Relaxed structures: Sn3GeO8

In Sn3GeO8, every Ge atom was replaced by Si or Hf. Each began in the structure of Sn3GeO8, and the atoms and the lattice relaxed within its symmetry.

Sn3HfO8 (Immm), relaxed in r2SCAN:
{"group": "Immm", "cell": {"a": 6.417, "b": 6.752, "c": 6.777}, "sites": [["Hf", "2c", 0, 0, 0.5], ["O", "4i", 0, 0, 0.1941], ["O", "4j", 0, 0.5, 0.3061], ["O", "8n", 0.2483, 0.3047, 0], ["Sn", "2d", 0, 0.5, 0], ["Sn", "4e", 0.2482, 0, 0]]}

Sn3HfO8 (Immm), held on the lattice of Sn3GeO8, relaxed in r2SCAN:
{"group": "Immm", "cell": {"a": 6.238, "b": 6.609, "c": 6.627}, "sites": [["Hf", "2d", 0, 0.5, 0], ["O", "4g", 0, 0.1949, 0], ["O", "4h", 0, 0.3044, 0.5], ["O", "8m", 0.2478, 0, 0.3026], ["Sn", "2c", 0, 0, 0.5], ["Sn", "4e", 0.2487, 0, 0]]}

Sn3HfO8 (Immm), held on the lattice of Sn3GeO8, relaxed in PBEsol:
{"group": "Immm", "cell": {"a": 6.262, "b": 6.627, "c": 6.643}, "sites": [["Hf", "2d", 0, 0.5, 0], ["O", "4g", 0, 0.1952, 0], ["O", "4h", 0, 0.3047, 0.5], ["O", "8m", 0.2488, 0, 0.3032], ["Sn", "2c", 0, 0, 0.5], ["Sn", "4e", 0.2484, 0, 0]]}
